Computed properties of TiMo2TaO8 (P-6m2)

This crystal was derived from TiMo2TaS8 (P-6m2; itself made from MoS2 by substitution) by replacing S by O.

How was it computed?
VASP relaxed the cell in r2SCAN+rVV10, with PBE PAW potentials (O, Ti_sv, Mo_sv, Ta_pv), a 520 eV cutoff, Gaussian smearing of 0.1 eV. That geometry also served for the hybrid HSE06 (VASP).

Computing times, on virtual CPUs of a shared Intel Xeon server
Method | k-points | One run
r2SCAN+rVV10 (VASP) | 13×13×2 | 5.3 min on 16 CPUs
HSE06 (VASP) | 12×12×2 | 72 min on 16 CPUs
One run is the wall time to compute the 12-atom cell from scratch, at fixed geometry with those k-points, plus any analysis of its bands, orbitals and charges, which differs between methods. HSE06 (VASP) takes its exact exchange from every second k-point along each axis.

A machine-learned potential finds that this structure, once disturbed, distorts and gains at least 104 meV per atom. r2SCAN+rVV10 tends to overstate a metal's moments. HSE06 tends to make a metal's bands too wide and its moments too large, so a GGA is often nearer to measurement. The density of states is a broadened average over interpolated bands, and can be 20% or more from the value at the Fermi level itself. The spins were started parallel, and another order may lie lower.

Where are the atoms?
data_TiMo2TaO8
_symmetry_space_group_name_H-M 'P-6m2'
_symmetry_Int_Tables_number 187
_cell_length_a 2.863
_cell_length_b 2.863
_cell_length_c 19.394
_cell_angle_alpha 90
_cell_angle_beta 90
_cell_angle_gamma 120
loop_
_atom_site_label
_atom_site_fract_x
_atom_site_fract_y
_atom_site_fract_z
O1 0.6667 0.3333 0.1905
O2 0.3333 0.6667 0.0623
O3 0.6667 0.3333 0.3145
O4 0.3333 0.6667 0.4422
Ti1 0.6667 0.3333 0.5
Mo1 0.3333 0.6667 0.2526
Ta1 0.6667 0.3333 0

What does the calculation predict?
Property | Method and value
Formation energy (eV/atom) | r2SCAN+rVV10 gives −2.355
Spin moment per atom (μB) | r2SCAN+rVV10 gives 0.06, HSE06 gives 0.07
Volume per atom (Å³) | r2SCAN+rVV10 gives 11.47
Density of states within 0.4 eV of E_F (states/eV per atom) | r2SCAN+rVV10 gives 0.22, HSE06 gives 0.16

It has no band gap in r2SCAN+rVV10, and the states at the Fermi level are mainly Ti d and Ta d. It has none in HSE06 either.